Relaxed structures: SrLaZnNbO6

In SrLaZnNbO6, every Nb atom was replaced by Sb or Ta. Each began in the structure of SrLaZnNbO6, and the atoms and the lattice relaxed within its symmetry.

SrLaZnNbO6 (F-43m), unstable to distortion according to a learned potential, relaxed in PBE (VASP):
{"group": "F-43m", "cell": {"a": 8.06}, "sites": [["La", "4c", 0.25, 0.25, 0.25], ["Nb", "4b", 0, 0, 0.5], ["O", "24f", 0, 0, 0.2553], ["Sr", "4d", 0.25, 0.25, 0.75], ["Zn", "4a", 0, 0, 0]]}

SrLaZnNbO6 (F-43m), unstable to distortion according to a learned potential, relaxed in PBEsol+U (Quantum ESPRESSO):
{"group": "F-43m", "cell": {"a": 7.959}, "sites": [["La", "4c", 0.25, 0.25, 0.25], ["Nb", "4b", 0, 0, 0.5], ["O", "24f", 0, 0, 0.2544], ["Sr", "4d", 0.25, 0.25, 0.75], ["Zn", "4a", 0, 0, 0]]}

SrLaZnNbO6 (F-43m), unstable to distortion according to a learned potential, relaxed in PBEsol (SIESTA):
{"group": "F-43m", "cell": {"a": 7.969}, "sites": [["La", "4c", 0.25, 0.25, 0.25], ["Nb", "4b", 0, 0, 0.5], ["O", "24f", 0, 0, 0.2539], ["Sr", "4d", 0.25, 0.25, 0.75], ["Zn", "4a", 0, 0, 0]]}

SrLaZnSbO6 (F-43m), unstable to distortion according to a learned potential, relaxed in PBEsol+U (Quantum ESPRESSO):
{"group": "F-43m", "cell": {"a": 7.967}, "sites": [["La", "4c", 0.25, 0.25, 0.25], ["O", "24f", 0, 0, 0.2537], ["Sb", "4b", 0, 0, 0.5], ["Sr", "4d", 0.25, 0.25, 0.75], ["Zn", "4a", 0, 0, 0]]}

SrLaZnSbO6 (F-43m), unstable to distortion according to a learned potential, relaxed in PBEsol (SIESTA):
{"group": "F-43m", "cell": {"a": 7.995}, "sites": [["La", "4c", 0.25, 0.25, 0.25], ["O", "24f", 0, 0, 0.2518], ["Sb", "4b", 0, 0, 0.5], ["Sr", "4d", 0.25, 0.25, 0.75], ["Zn", "4a", 0, 0, 0]]}

SrLaZnTaO6 (F-43m), unstable to distortion according to a learned potential, relaxed in PBE (VASP):
{"group": "F-43m", "cell": {"a": 8.074}, "sites": [["La", "4c", 0.25, 0.25, 0.25], ["O", "24f", 0, 0, 0.255], ["Sr", "4d", 0.25, 0.25, 0.75], ["Ta", "4b", 0, 0, 0.5], ["Zn", "4a", 0, 0, 0]]}

SrLaZnTaO6 (F-43m), unstable to distortion according to a learned potential, relaxed in PBEsol+U (Quantum ESPRESSO):
{"group": "F-43m", "cell": {"a": 7.97}, "sites": [["La", "4c", 0.25, 0.25, 0.25], ["O", "24f", 0, 0, 0.2542], ["Sr", "4d", 0.25, 0.25, 0.75], ["Ta", "4b", 0, 0, 0.5], ["Zn", "4a", 0, 0, 0]]}

SrLaZnTaO6 (F-43m), unstable to distortion according to a learned potential, relaxed in PBEsol (SIESTA):
{"group": "F-43m", "cell": {"a": 7.971}, "sites": [["La", "4c", 0.25, 0.25, 0.25], ["O", "24f", 0, 0, 0.2542], ["Sr", "4d", 0.25, 0.25, 0.75], ["Ta", "4b", 0, 0, 0.5], ["Zn", "4a", 0, 0, 0]]}
